Orthorhombic Co2HfSiGe from first principles

This crystal was built from Co2HfSi2 (I4/mmm) by replacing 50% of the Si by Ge in an ordered pattern.

How was it computed?
The geometry is from r2SCAN (our DFT code, 500 eV cutoff) under symmetry constraints. Values from the hybrid HSE06 (our DFT code) and PBEsol (our DFT code) follow a separate relaxation.

Computing times, on virtual CPUs of a shared AMD EPYC server
Method | k-points | One run
r2SCAN (our DFT code) | 7×6×7 | 92 s on 1 CPU
r2SCAN (VASP) | 7×6×7 | not given
PBEsol (our DFT code) | 7×6×7 | 56 s on 1 CPU
r2SCAN (our DFT code, second run) | 7×6×7 | 67 s on 1 CPU
HISS+SOC (our DFT code) | 7×6×7 | 8.3 min on 16 CPUs
HSE06 (our DFT code) | 7×6×7 | 2.4 min on 8 CPUs
One run is the wall time to compute the 10-atom cell from scratch, at fixed geometry with those k-points, plus any analysis of its bands, orbitals and charges, which differs between methods.

The properties listed below are for a state with no moment on Co. HSE06 tends to make a metal's bands too wide and its moments too large, so a GGA is often nearer to measurement. The density of states is a broadened average over interpolated bands, and can be 20% or more from the value at the Fermi level itself.

What does the calculation predict?
Method | Formation energy (eV/atom) | Volume per atom (Å³) | Density of states within 0.4 eV of E_F (states/eV per atom)
r2SCAN | −0.519 | 13.60 | 0.54
HSE06 | −0.439 | 13.51 | 0.31
PBEsol | −0.658 | 13.48 | 0.62

It has no band gap in r2SCAN, and the states at the Fermi level are mainly Co d and Hf d. It has none in HISS+SOC or HSE06 either. N12 in the program VASP disagrees on the formation energy, giving −0.834 eV/atom.

What is known of its stability?
At 0 K, the machine-learned potential SevenNet-l3i5 finds no imaginary vibration in a supercell of 80 atoms.

Where are the atoms?
The crystal is orthorhombic (Cmcm). Its primitive cell in POSCAR format:
Co2HfSiGe
1.0
3.7429 3.7429 0
3.7379 -3.7379 0
-1.8714 -1.8714 -4.8615
Ge Si Co Hf
2 2 4 2
Direct
0.6154 0 0.2309
0.8846 0.5 0.7691
0.1277 0.5 0.2554
0.3723 0 0.7446
0.4973 0.25 0.5
0.0027 0.75 0.5
0.0027 0.25 0.5
0.4973 0.75 0.5
0.0023 0 0.0046
0.4977 0.5 0.9954